Crystal record: Pb2HgSe2Te (Cm)

This crystal was built from Cd2HgSe2Te (Cm; itself made from CdSe by substitution) by replacing Cd by Mg, then replacing Mg by Pb.

How was it computed?
PBEsol: plane-wave DFT (GPAW), gave the structure
PET-MAD-S 1.6: machine-learned potential, relaxed for itself
r2SCAN: meta-GGA DFT (VASP), relaxed for itself

Computing times, on virtual CPUs of a shared Intel Xeon server
Method | k-points | One run
PBEsol (GPAW) | 6×5×6 | 5 min on 2 CPUs
r2SCAN (VASP) | 6×5×6 | not given
HSE06 (VASP) | 4×4×4 | not given
PET-MAD-S 1.6 | n/a | under 1 s on 1 CPU
One run is the wall time to compute the 6-atom cell from scratch, at fixed geometry with those k-points, plus any analysis of its bands, orbitals and charges, which differs between methods. Semilocal runs correct the energies, forces and stresses of HSE06 (VASP) for a coarse k-mesh, and a single run's time leaves them out.

The cell's proportions changed by 83% as it relaxed. Spin-orbit coupling is left out of the properties listed below, though the crystal holds Hg, Pb and Te.

Where are the atoms?
Monoclinic, Cm (No. 8), with a = 18.092 Å, b = 4.421 Å, c = 4.511 Å, β = 103.0°
Se 2a (0.4981, 0, 0.355), 2a (0.1558, 0, 0.979)
Pb 2a (0.3320, 0, 0.174), 2a (0.6608, 0, 0.552)
Te 2a (0.8480, 0, 0.669)
Hg 2a (0.0053, 0, 0.022)

Hg has 3 Se at 2.69 to 2.77 and 1 Te at 2.93 Å.

What does the calculation predict?
Property | Method and value
Band gap (eV) | PBEsol gives 0.00, r2SCAN gives 0.34
Formation energy (eV/atom) | PBEsol gives −0.315, PET-MAD-S 1.6 gives −0.435
Volume per atom (Å³) | PBEsol gives 29.30, PET-MAD-S 1.6 gives 31.80, r2SCAN gives 31.21
Bulk modulus (GPa) | PBEsol gives 33, PET-MAD-S 1.6 gives 21, r2SCAN gives 28
Shear modulus (GPa) | PBEsol gives 18, PET-MAD-S 1.6 gives 12, r2SCAN gives 15
Debye temperature from elasticity (K) | PBEsol gives 156, PET-MAD-S 1.6 gives 127, r2SCAN gives 143

It has no band gap in PBEsol.

What is known of its stability?
At 0 K, PBEsol finds no imaginary vibration at the zone centre.